Relaxed structures: TiAlO3

The crystal structure of TiAlO3 was changed from R32 to P63/mmc or R-3. The composition was held, and the atoms and the lattice relaxed within each structure's symmetry.

TiAlO3 (P63/mmc), relaxed in PBEsol (VASP):
{"group": "P6_3/mmc", "cell": {"a": 3.15, "c": 11.905}, "sites": [["Al", "2a", 0, 0, 0], ["O", "2b", 0, 0, 0.25], ["O", "4f", "1/3", "2/3", 0.0757], ["Ti", "2c", "1/3", "2/3", 0.25]]}

TiAlO3 (R-3), spin-polarized, relaxed in PBEsol (VASP):
{"group": "R-3", "cell": {"a": 4.89, "c": 13.752}, "sites": [["Al", "6c", 0, 0, 0.1518], ["O", "18f", 0.0161, 0.3152, 0.7548], ["Ti", "6c", 0, 0, 0.3511]]}
